Crystal record: CoPt5 (Cmmm)

The starting structure is a calculated one from the Alexandria database (agm002333156).

How was it computed?
The geometry is from PBEsol (VASP, 450 eV cutoff) under symmetry constraints. Single-point runs followed with LAK (VASP). Values from the machine-learned potential PET-OMat-S follow a separate relaxation.

Computing times, on virtual CPUs of a shared Intel Xeon server
Method | k-points | One run
PBEsol (VASP) | 10×10×10 | not given
LAK (VASP) | 10×10×10 | not given
PET-OMat-S | n/a | under 1 s on 1 CPU
PBEsol+DMFT (w2dynamics) | 10×10×10 | 13 min on 8 CPUs
One run is the wall time to compute the 6-atom cell from scratch, at fixed geometry with those k-points, plus any analysis of its bands, orbitals and charges, which differs between methods. DMFT's k-points and times are for primitive cells, which can have fewer atoms, and one run covers its bands and all the iterations of its loop.

The anisotropy is the energy with the spins across an axis, as a mean over such directions, less that with them along it. Here that axis is the orthorhombic axis of 11.60 Å. It is the spin-orbit part alone, with no dipolar or shape energy, for a perfectly ordered crystal at 0 K, from the magnetic force theorem on a finer k-mesh than the one listed (in the first method, 18×18×17). In tests on 17 metals, PBEsol gave the measured sign for 16, but came within a factor of two for only 10. Bulk CoPt5 was computed with parallel spins. At its relaxed geometry under PBEsol, the lower of two antiparallel starts ends about 20 meV per magnetic atom higher, and no other order was tried.

Where are the atoms?
{"space_group": "Cmmm (No. 65)", "abc_angstrom": [3.85, 11.595, 3.866], "angles": [90, 90, 90], "sites": [["Co", "2a", 0, 0, 0], ["Pt", "2c", 0, 0.5, 0.5], ["Pt", "4i", 0, 0.3395, 0], ["Pt", "4j", 0, 0.1641, 0.5]]}

What is known of its stability?
At 0 K, PET-OMat-S finds no imaginary vibration in a supercell of 48 atoms.

What does the calculation predict?
Property | PBEsol | PET-OMat-S | LAK
Formation energy (eV/atom) | −0.046 | −0.059 | n/a
Spin moment per atom (μB) | 0.55 | n/a | 0.71
Volume per atom (Å³) | 14.38 | 14.97 | n/a
Magnetocrystalline anisotropy (positive for an easy axis), in meV/atom | 0.333 | n/a | n/a

It has no band gap in PBEsol, and the states at the Fermi level are mainly Pt d and Co d. Dynamical mean-field theory (PBEsol+DMFT in w2dynamics; U = 7.3 eV and J = 0.88 eV on Co d) describes the paramagnet at 600 K. Such results depend on U and J. The paramagnet is a metal whose quasiparticles are damped, so its mass enhancement is rough. It has a mass enhancement of 2.8 and unscreened d moments of up to 1.7 μB.